Relaxed structures: Ga2Al3P3As2

One point defect at a time was put into Ga2Al3P3As2: Ga-on-Al antisite (site 2 of 2); Ga-on-As antisite; P interstitial. The perfect cell has 30 atoms. Its lattice was held, and the atoms relaxed.

A neutral Ga-on-Al antisite (site 2 of 2) in Ga2Al3P3As2 (Imm2), 30-atom cell, relaxed in PBE (VASP):
30
Lattice="-3.9595 0 -5.5936 -7.919 0 5.5936 -1.9798 9.8906 -2.7968" pbc="T T T"
Al -7.921 7.913 -5.655
Ga -3.96 4.028 -5.554
Al -3.959 0.002 -5.549
P -5.939 3.954 -4.193
As -9.899 7.889 -4.195
As -5.947 7.889 -4.193
Al -5.939 1.977 -2.855
Ga -9.899 5.864 -2.758
Ga -5.938 5.863 -2.759
Ga -1.98 5.863 -2.758
As -7.92 2.002 -1.4
As -3.959 2.002 -1.4
P -11.878 5.931 -1.397
P -7.919 5.935 -1.397
P -3.96 5.934 -1.396
Ga -11.878 7.911 -0.054
Al -7.917 7.913 -0.061
Al -7.92 0 0.043
Al -3.959 0.002 0.044
Ga -7.919 4.028 0.038
Ga -3.96 4.026 0.038
P -9.898 0.003 1.389
P -5.94 0 1.392
P -1.98 0 1.392
P -9.898 3.955 1.401
P -5.94 3.955 1.4
As -9.89 7.889 1.402
Al -9.898 1.976 2.737
Al -5.94 1.977 2.738
As -7.919 2.003 4.194

A neutral Ga-on-As antisite in Ga2Al3P3As2 (Imm2), 30-atom cell, spin-polarized, relaxed in PBE (VASP):
30
Lattice="-3.9595 0 -5.5936 -7.919 0 5.5936 -1.9798 9.8906 -2.7968" pbc="T T T"
Al -7.924 7.895 -5.631
Al -3.988 0.029 -5.478
Ga -3.928 4.015 -5.522
P -5.968 -0.001 -4.154
P -5.927 3.941 -4.196
As -9.963 7.882 -4.214
As -5.888 7.878 -4.201
Al -5.944 1.988 -2.833
Ga -5.911 5.846 -2.764
Ga -9.916 5.852 -2.775
Ga -1.984 5.901 -2.704
As -7.938 2.021 -1.409
As -3.949 2.007 -1.402
P -11.858 5.903 -1.374
P -7.917 5.918 -1.444
P -3.97 5.911 -1.353
Al -7.949 7.927 -0.186
Al -11.846 7.927 -0.144
Al -7.935 0.01 0.006
Al -3.937 0.002 0.022
Ga -7.939 4.039 0.042
Ga -3.969 4.009 0.066
P -5.937 0.027 1.326
P -9.888 0.035 1.385
P -5.962 3.941 1.399
P -9.886 3.969 1.439
Ga -9.866 7.867 1.443
Al -5.952 1.965 2.729
Al -9.882 1.991 2.755
As -7.912 1.99 4.213

A neutral P interstitial in Ga2Al3P3As2 (Imm2), 30-atom cell, spin-polarized, relaxed in PBE (VASP):
31
Lattice="-3.9595 0 -5.5936 -7.919 0 5.5936 -1.9798 9.8906 -2.7968" pbc="T T T"
Al -7.967 7.815 -5.691
Ga -3.925 4.044 -5.541
As -5.984 7.913 -4.264
P -5.908 4.018 -4.208
As -9.915 7.864 -4.187
P -6.753 0.315 -3.448
Al -13.552 9.873 -2.965
Ga -5.927 5.906 -2.803
Ga -9.907 5.861 -2.737
Ga -1.989 5.896 -2.72
Al -6.017 9.858 -2.742
Al -5.921 2.291 -2.619
P -3.68 9.099 -2.132
P -3.985 5.847 -1.395
P -11.88 5.943 -1.377
P -7.89 5.917 -1.44
As -3.874 1.978 -1.34
As -7.975 2.134 -1.281
Al -7.855 7.884 -0.157
Al -7.924 0.024 0.005
Al -11.86 7.921 -0.05
Ga -3.945 3.992 0.065
Ga -7.946 4.119 0.124
As -9.792 7.813 1.283
P -9.835 0.011 1.411
P -6.011 0.007 1.37
P -5.926 3.974 1.407
P -9.91 3.998 1.457
Al -9.864 1.992 2.735
Al -5.89 1.999 2.71
As -7.866 2.053 4.162
